Relaxed structures: Ru3Ir2NiAl2

Films of Ru3Ir2NiAl2 with (110) faces were cut to different thicknesses. Each has the bulk's composition, and bare surfaces. Indices refer to the conventional cell of the ordered crystal (P4/mmm). The in-plane lattice was held at the bulk's, and all atoms relaxed.

Ru3Ir2NiAl2 (P4/mmm), relaxed in r2SCAN+rVV10:
{"group": "P4/mmm", "cell": {"a": 2.735, "c": 14.026}, "sites": [["Al", "2g", 0, 0, 0.3895], ["Ir", "2g", 0, 0, 0.1348], ["Ni", "1d", 0.5, 0.5, 0.5], ["Ru", "1c", 0.5, 0.5, 0], ["Ru", "2h", 0.5, 0.5, 0.2655]]}

The (110) surface of Ru3Ir2NiAl2 (P4/mmm), 3.9 Å film, relaxed in r2SCAN:
16
Lattice="14.0544 0 0 0 3.878 0 0 0 14.9296" pbc="T T F"
Al 5.531 1.939 6.367
Al 8.524 1.939 6.367
Ru 3.902 0 6.568
Ni 7.027 0 6.572
Ru 10.152 0 6.568
Ru 0 0 6.665
Ir 1.989 1.939 6.662
Ir 12.066 1.939 6.662
Ir 1.989 0 8.268
Ir 12.066 0 8.268
Ru 0 1.939 8.264
Ru 3.902 1.939 8.362
Ni 7.027 1.939 8.357
Ru 10.152 1.939 8.362
Al 5.531 0 8.562
Al 8.524 0 8.562

The (110) surface of Ru3Ir2NiAl2 (P4/mmm), 3.9 Å film, relaxed in PBEsol:
16
Lattice="14.0566 0 0 0 3.8611 0 0 0 14.9296" pbc="T T F"
Al 5.512 1.931 6.36
Al 8.544 1.931 6.36
Ru 3.857 0 6.585
Ni 7.028 0 6.593
Ru 10.2 0 6.585
Ru 0 0 6.651
Ir 1.952 1.931 6.653
Ir 12.105 1.931 6.653
Ir 1.952 0 8.277
Ir 12.105 0 8.277
Ru 0 1.931 8.279
Ru 3.857 1.931 8.345
Ni 7.028 1.931 8.337
Ru 10.2 1.931 8.345
Al 5.512 0 8.57
Al 8.544 0 8.57

The (110) surface of Ru3Ir2NiAl2 (P4/mmm), 3.9 Å film, relaxed in r2SCAN+rVV10:
16
Lattice="14.0273 0 0 0 3.8673 0 0 0 14.9296" pbc="T T F"
Al 5.518 1.934 6.36
Al 8.51 1.934 6.36
Ru 3.887 0 6.571
Ni 7.014 0 6.579
Ru 10.141 0 6.571
Ru 0 0 6.66
Ir 1.976 1.934 6.658
Ir 12.051 1.934 6.658
Ir 1.976 0 8.271
Ir 12.051 0 8.271
Ru 0 1.934 8.27
Ru 3.887 1.934 8.358
Ni 7.014 1.934 8.35
Ru 10.141 1.934 8.358
Al 5.518 0 8.57
Al 8.51 0 8.57

The (110) surface of Ru3Ir2NiAl2 (P4/mmm), 5.8 Å film, relaxed in r2SCAN:
24
Lattice="14.0544 0 0 0 3.878 0 0 0 16.8592" pbc="T T F"
Al 5.541 1.939 6.337
Al 8.513 1.939 6.337
Ru 3.874 0 6.539
Ru 10.181 0 6.539
Ru 0 0 6.628
Ni 7.027 0 6.566
Ir 1.905 1.939 6.64
Ir 12.149 1.939 6.64
Ir 1.947 0 8.43
Al 5.504 0 8.43
Al 8.551 0 8.43
Ir 12.107 0 8.43
Ru 0 1.939 8.43
Ru 3.734 1.939 8.43
Ni 7.027 1.939 8.43
Ru 10.32 1.939 8.43
Ru 0 0 10.231
Ir 1.905 1.939 10.219
Ir 12.149 1.939 10.219
Ru 3.874 0 10.32
Ni 7.027 0 10.293
Ru 10.181 0 10.32
Al 5.541 1.939 10.522
Al 8.513 1.939 10.522

The (110) surface of Ru3Ir2NiAl2 (P4/mmm), 5.8 Å film, relaxed in PBEsol:
24
Lattice="14.0566 0 0 0 3.8611 0 0 0 16.8592" pbc="T T F"
Al 5.524 1.931 6.331
Al 8.533 1.931 6.331
Ru 3.837 0 6.55
Ru 10.22 0 6.55
Ru 0 0 6.631
Ni 7.028 0 6.577
Ir 1.895 1.931 6.644
Ir 12.162 1.931 6.644
Ir 1.934 0 8.43
Al 5.493 0 8.43
Al 8.563 0 8.43
Ir 12.122 0 8.43
Ru 0 1.931 8.43
Ru 3.724 1.931 8.43
Ni 7.028 1.931 8.43
Ru 10.333 1.931 8.43
Ru 0 0 10.228
Ir 1.895 1.931 10.215
Ir 12.162 1.931 10.215
Ru 3.837 0 10.309
Ni 7.028 0 10.282
Ru 10.22 0 10.309
Al 5.524 1.931 10.528
Al 8.533 1.931 10.528

The (110) surface of Ru3Ir2NiAl2 (P4/mmm), 5.8 Å film, relaxed in r2SCAN+rVV10:
24
Lattice="14.0273 0 0 0 3.8673 0 0 0 16.8592" pbc="T T F"
Al 5.53 1.934 6.332
Al 8.497 1.934 6.332
Ru 3.86 0 6.541
Ru 10.168 0 6.541
Ru 0 0 6.628
Ni 7.014 0 6.57
Ir 1.9 1.934 6.642
Ir 12.127 1.934 6.642
Ir 1.941 0 8.43
Al 5.492 0 8.43
Al 8.535 0 8.43
Ir 12.087 0 8.43
Ru 0 1.934 8.43
Ru 3.727 1.934 8.43
Ni 7.014 1.934 8.43
Ru 10.3 1.934 8.43
Ru 0 0 10.231
Ir 1.9 1.934 10.218
Ir 12.127 1.934 10.218
Ru 3.86 0 10.319
Ni 7.014 0 10.289
Ru 10.168 0 10.319
Al 5.53 1.934 10.527
Al 8.497 1.934 10.527

The (110) surface of Ru3Ir2NiAl2 (P4/mmm), 7.7 Å film, relaxed in r2SCAN:
32
Lattice="14.0544 0 0 0 3.878 0 0 0 18.7888" pbc="T T F"
Al 5.526 1.939 6.316
Al 8.528 1.939 6.316
Ru 3.838 0 6.53
Ni 7.027 0 6.54
Ru 10.216 0 6.53
Ru 0 0 6.649
Ir 1.896 1.939 6.652
Ir 12.159 1.939 6.652
Ir 1.933 0 8.409
Al 5.504 0 8.389
Al 8.551 0 8.389
Ir 12.121 0 8.409
Ru 0 1.939 8.368
Ru 3.773 1.939 8.378
Ni 7.027 1.939 8.444
Ru 10.281 1.939 8.378
Ni 7.027 0 10.345
Ru 0 0 10.421
Ru 3.773 0 10.411
Ru 10.281 0 10.411
Ir 1.933 1.939 10.38
Al 5.504 1.939 10.399
Al 8.551 1.939 10.399
Ir 12.121 1.939 10.38
Ir 1.896 0 12.137
Ir 12.159 0 12.137
Ru 0 1.939 12.14
Ni 7.027 1.939 12.249
Ru 3.838 1.939 12.259
Ru 10.216 1.939 12.259
Al 5.526 0 12.473
Al 8.528 0 12.473

The (110) surface of Ru3Ir2NiAl2 (P4/mmm), 7.7 Å film, relaxed in PBEsol:
32
Lattice="14.0566 0 0 0 3.8611 0 0 0 18.7888" pbc="T T F"
Al 5.504 1.931 6.313
Al 8.553 1.931 6.313
Ru 3.801 0 6.546
Ru 10.255 0 6.546
Ni 7.028 0 6.555
Ru 0 0 6.653
Ir 1.883 1.931 6.657
Ir 12.174 1.931 6.657
Ir 1.922 0 8.415
Al 5.493 0 8.392
Al 8.563 0 8.392
Ir 12.135 0 8.415
Ru 0 1.931 8.382
Ru 3.753 1.931 8.389
Ni 7.028 1.931 8.442
Ru 10.303 1.931 8.389
Ni 7.028 0 10.346
Ru 0 0 10.407
Ru 3.753 0 10.4
Ru 10.303 0 10.4
Ir 1.922 1.931 10.374
Al 5.493 1.931 10.396
Al 8.563 1.931 10.396
Ir 12.135 1.931 10.374
Ir 1.883 0 12.132
Ir 12.174 0 12.132
Ru 0 1.931 12.135
Ru 3.801 1.931 12.243
Ni 7.028 1.931 12.234
Ru 10.255 1.931 12.243
Al 5.504 0 12.476
Al 8.553 0 12.476

The (110) surface of Ru3Ir2NiAl2 (P4/mmm), 7.7 Å film, relaxed in r2SCAN+rVV10:
32
Lattice="14.0273 0 0 0 3.8673 0 0 0 18.7888" pbc="T T F"
Al 5.514 1.934 6.313
Al 8.514 1.934 6.313
Ru 3.823 0 6.533
Ni 7.014 0 6.545
Ru 10.204 0 6.533
Ru 0 0 6.65
Ir 1.889 1.934 6.655
Ir 12.138 1.934 6.655
Ir 1.927 0 8.414
Al 5.493 0 8.39
Al 8.535 0 8.39
Ir 12.1 0 8.414
Ru 0 1.934 8.377
Ru 3.763 1.934 8.382
Ni 7.014 1.934 8.444
Ru 10.264 1.934 8.382
Ni 7.014 0 10.344
Ru 0 0 10.412
Ru 3.763 0 10.407
Ru 10.264 0 10.407
Ir 1.927 1.934 10.375
Al 5.493 1.934 10.398
Al 8.535 1.934 10.398
Ir 12.1 1.934 10.375
Ir 1.889 0 12.133
Ir 12.138 0 12.133
Ru 0 1.934 12.138
Ni 7.014 1.934 12.243
Ru 3.823 1.934 12.256
Ru 10.204 1.934 12.256
Al 5.514 0 12.476
Al 8.514 0 12.476

The (110) surface of Ru3Ir2NiAl2 (P4/mmm), 9.6 Å film, relaxed in r2SCAN:
40
Lattice="14.0544 0 0 0 3.878 0 0 0 20.7184" pbc="T T F"
Al 5.51 1.939 6.308
Al 8.544 1.939 6.308
Ru 3.805 0 6.502
Ni 7.027 0 6.522
Ru 10.25 0 6.502
Ru 0 0 6.658
Ir 1.871 1.939 6.651
Ir 12.184 1.939 6.651
Ir 1.928 0 8.433
Al 5.497 0 8.359
Al 8.557 0 8.359
Ir 12.126 0 8.433
Ru 3.745 1.939 8.372
Ni 7.027 1.939 8.421
Ru 10.309 1.939 8.372
Ru 0 1.939 8.453
Ru 0 0 10.359
Ru 3.796 0 10.359
Ni 7.027 0 10.359
Ru 10.258 0 10.359
Ir 1.94 1.939 10.359
Al 5.506 1.939 10.359
Al 8.548 1.939 10.359
Ir 12.114 1.939 10.359
Ir 1.928 0 12.285
Ir 12.126 0 12.285
Ru 0 1.939 12.265
Ru 3.745 1.939 12.346
Ni 7.027 1.939 12.297
Ru 10.309 1.939 12.346
Al 5.497 0 12.36
Al 8.557 0 12.36
Ru 0 0 14.06
Ir 1.871 1.939 14.068
Ir 12.184 1.939 14.068
Ru 3.805 0 14.216
Ni 7.027 0 14.197
Ru 10.25 0 14.216
Al 5.51 1.939 14.411
Al 8.544 1.939 14.411

The (110) surface of Ru3Ir2NiAl2 (P4/mmm), 9.6 Å film, relaxed in PBEsol:
40
Lattice="14.0566 0 0 0 3.8611 0 0 0 20.7184" pbc="T T F"
Al 5.49 1.931 6.303
Al 8.566 1.931 6.303
Ru 3.769 0 6.522
Ni 7.028 0 6.536
Ru 10.288 0 6.522
Ru 0 0 6.67
Ir 1.86 1.931 6.664
Ir 12.197 1.931 6.664
Ir 1.92 0 8.443
Al 5.488 0 8.362
Al 8.569 0 8.362
Ir 12.137 0 8.443
Ru 3.732 1.931 8.384
Ni 7.028 1.931 8.421
Ru 10.324 1.931 8.384
Ru 0 1.931 8.463
Ru 0 0 10.359
Ru 3.778 0 10.359
Ni 7.028 0 10.359
Ru 10.278 0 10.359
Ir 1.933 1.931 10.359
Al 5.5 1.931 10.359
Al 8.557 1.931 10.359
Ir 12.124 1.931 10.359
Ir 1.92 0 12.275
Ir 12.137 0 12.275
Ru 0 1.931 12.256
Ru 3.732 1.931 12.334
Ni 7.028 1.931 12.298
Ru 10.324 1.931 12.334
Al 5.488 0 12.356
Al 8.569 0 12.356
Ru 0 0 14.048
Ir 1.86 1.931 14.054
Ir 12.197 1.931 14.054
Ru 3.769 0 14.196
Ni 7.028 0 14.182
Ru 10.288 0 14.196
Al 5.49 1.931 14.415
Al 8.566 1.931 14.415

The (110) surface of Ru3Ir2NiAl2 (P4/mmm), 9.6 Å film, relaxed in r2SCAN+rVV10:
40
Lattice="14.0273 0 0 0 3.8673 0 0 0 20.7184" pbc="T T F"
Al 5.498 1.934 6.306
Al 8.53 1.934 6.306
Ru 3.789 0 6.508
Ni 7.014 0 6.528
Ru 10.238 0 6.508
Ru 0 0 6.664
Ir 1.865 1.934 6.657
Ir 12.162 1.934 6.657
Ir 1.922 0 8.44
Al 5.486 0 8.361
Al 8.541 0 8.361
Ir 12.105 0 8.44
Ru 3.737 1.934 8.378
Ni 7.014 1.934 8.422
Ru 10.29 1.934 8.378
Ru 0 1.934 8.46
Ru 0 0 10.359
Ru 3.787 0 10.359
Ni 7.014 0 10.359
Ru 10.24 0 10.359
Ir 1.935 1.934 10.359
Al 5.497 1.934 10.359
Al 8.53 1.934 10.359
Ir 12.092 1.934 10.359
Ir 1.922 0 12.279
Ir 12.105 0 12.279
Ru 0 1.934 12.258
Ru 3.737 1.934 12.34
Ni 7.014 1.934 12.296
Ru 10.29 1.934 12.34
Al 5.486 0 12.357
Al 8.541 0 12.357
Ru 0 0 14.055
Ir 1.865 1.934 14.061
Ir 12.162 1.934 14.061
Ru 3.789 0 14.21
Ni 7.014 0 14.191
Ru 10.238 0 14.21
Al 5.498 1.934 14.412
Al 8.53 1.934 14.412
